Crystal record: LaYbSe2S (Cmc21)

This crystal was built from LaYbS3 (Cmcm) by replacing 66.7% of the S by Se in an ordered pattern.

Method
r2SCAN: meta-GGA DFT (VASP), gave the structure
HSE06: hybrid DFT (VASP), at the r2SCAN geometry

Computing times, on virtual CPUs of a shared Intel Xeon server
Method | k-points | One run
r2SCAN (VASP) | 7×7×3 | 2.6 min on 8 CPUs
mBJ (VASP) | 7×7×3 | 6.2 min on 4 CPUs
HSE06 (VASP) | 4×4×2 | 13 min on 16 CPUs
HSEsol (VASP) | 4×4×2 | 13 min on 16 CPUs
One run is the wall time to compute the 10-atom cell from scratch, at fixed geometry with those k-points, plus any analysis of its bands, orbitals and charges, which differs between methods.

The formation energy's elemental references include the S8 molecule. r2SCAN: The 4f electrons are frozen in the core as in Yb3+, so there are no 4f levels or moments. HSE06: The 4f electrons are frozen in the core as in Yb3+, so there are no 4f levels or moments.

Structure
The crystal is orthorhombic (Cmc21). Its primitive cell in POSCAR format:
LaYbSe2S
1.0
1.9957 -6.4569 0
1.9957 6.4569 0
0 0 10.0343
Se S La Yb
4 2 2 2
Direct
0.0841 0.9159 0.2499
0.9159 0.0841 0.7499
0.6428 0.3572 0.5608
0.3572 0.6428 0.0608
0.3636 0.6364 0.4336
0.6364 0.3636 0.9336
0.7534 0.2466 0.2578
0.2466 0.7534 0.7578
0.0047 0.9953 0.9979
0.9953 0.0047 0.4979

Stability
At 0 K, PBEsol in the program VASP finds no imaginary vibration at the zone centre. Its r2SCAN energy of mixing from LaYbS3 and LaYbSe3 in the Cmcm structure is +23 meV/atom.

Properties
Property | Method and value
Band gap (eV) | r2SCAN gives 0.95, HSE06 gives 1.33
Formation energy (eV/atom) | r2SCAN gives −2.337
Volume per atom (Å³) | r2SCAN gives 25.86
Bulk modulus (GPa) | r2SCAN gives 69

In r2SCAN the valence edge is mainly Se p and S p; the conduction edge is mainly Yb d and La d. In ABINIT, PBEsol gives a band gap of 0.00 eV (while in VASP it gives 0.44 eV) and a formation energy of −1.804 eV/atom (while in VASP it gives −2.023 eV/atom). SOGGA typically makes a semiconductor's gap 1.2 eV too narrow. SOGGA in the program VASP disagrees on the band gap, giving 0.37 eV. PBEsol in the program VASP disagrees on the band gap, giving 0.44 eV. The machine-learned potential MACE-MPA-0 has no result, as it relaxes the crystal to another structure.